Co5B3O9F (Cm)

The starting structure is that of Cd5B3O9F (Cm), with Cd replaced by Co.

VASP relaxed the atoms and the lattice in PBE+U, with PBE PAW potentials (B, O, F, Co), a 520 eV cutoff, Gaussian smearing of 0.05 eV, U = 3.32 eV on Co d and 4×4×7 k-points along the computed cell's own vectors. r2SCAN was run once at that geometry, with no U, from the same starting spins. The spins are collinear and spin–orbit coupling is left out, so no moment has an orbital part. An atom's moment is the part within a sphere round it, so the atoms' moments needn't add up to the cell's. In a test, such moments on V to Ni lay typically 0.2 to 0.4 μB from measured ordered moments. In a test, a search of spin orders like the one below ended with antiparallel spins for three in four known antiferromagnets, and with parallel ones for seven in eight ferromagnets.

Computing times, on virtual CPUs of a shared Intel Xeon server
Method | k-points | Work | Runs | Total CPU time
PBE+U (VASP) | 4×4×7 | 1 cell of 18 atoms, relaxed | 8 | 15 h
r2SCAN (VASP) | 4×4×7 | 1 cell of 18 atoms, fixed geometry | 1 | 2.7 h
A total includes any relaxation, mostly from another method's geometry, and further runs for band edges, spin states, other properties or references, whose cells and meshes can differ.

The PBE+U formation energy is against the pure elements, each relaxed by the same method but with no U on Co. It includes the fitted corrections of Wang et al. (2021) that the Materials Project uses: −0.687 eV for each O, −0.462 eV for each F and −1.638 eV for each Co. In a test on known compounds, such values lay typically 0.05 eV per atom from measured enthalpies, and over 0.18 in one case of ten. It doesn't show whether the crystal is stable against other compounds.

The crystal is monoclinic (Cm). Its 18-atom cell in fractional coordinates:
a, b, c = 8.68, 8.68, 3.127 Å; α, β, γ = 94.36°, 94.36°, 127.71°
B 0.9599 0.3546 0.8315
B 0.3546 0.9599 0.8315
B 0.5941 0.5941 0.4648
O 0.8801 0.4388 0.0085
O 0.4388 0.8801 0.0085
O 0.7613 0.607 0.5067
O 0.607 0.7613 0.5067
O 0.1622 0.4572 0.8634
O 0.4572 0.1622 0.8634
O 0.4114 0.4114 0.3794
O 0.8283 0.1618 0.6272
O 0.1618 0.8283 0.6272
F 0.0479 0.0479 0.1832
Co 0.242 0.242 0.7977
Co 0.9713 0.7256 0.0714
Co 0.7256 0.9713 0.0714
Co 0.6553 0.3135 0.4308
Co 0.3135 0.6553 0.4308

Spin moments in μB, in the same order of atoms:
PBE+U: 0.00 0.00 0.02 −0.02 −0.02 0.01 0.01 −0.03 −0.03 0.04 0.05 0.05 0.06 2.76 2.75 2.75 −2.73 −2.73
r2SCAN: 0.00 0.00 0.02 −0.02 −0.02 0.01 0.01 −0.04 −0.04 0.06 0.06 0.06 0.07 2.73 2.71 2.71 −2.69 −2.69

Net spin moment of the 18-atom cell: PBE+U gives 3.00 μB, r2SCAN gives 3.00 μB
Formation energy: PBE+U gives −2.012 eV/atom
Volume: PBE+U gives 10.20 Å³ per atom

In PBE+U the state given has antiparallel spins that don't cancel, and a gap at the computed k-points. Its spins started with sizes of 4 μB on Co. The crystal was first relaxed from a start with parallel spins, and two other patterns of signs were then tried at that geometry. The lower lay 3 meV per atom of Co below the first state, so it was relaxed in its turn and is the one given. The first had parallel spins, with a net moment of 15.00 μB for this cell. So small a difference leaves the true order open. The relaxation kept the symmetry of the atoms and their starting spins. Any distortions of under 0.02 Å were then averaged out.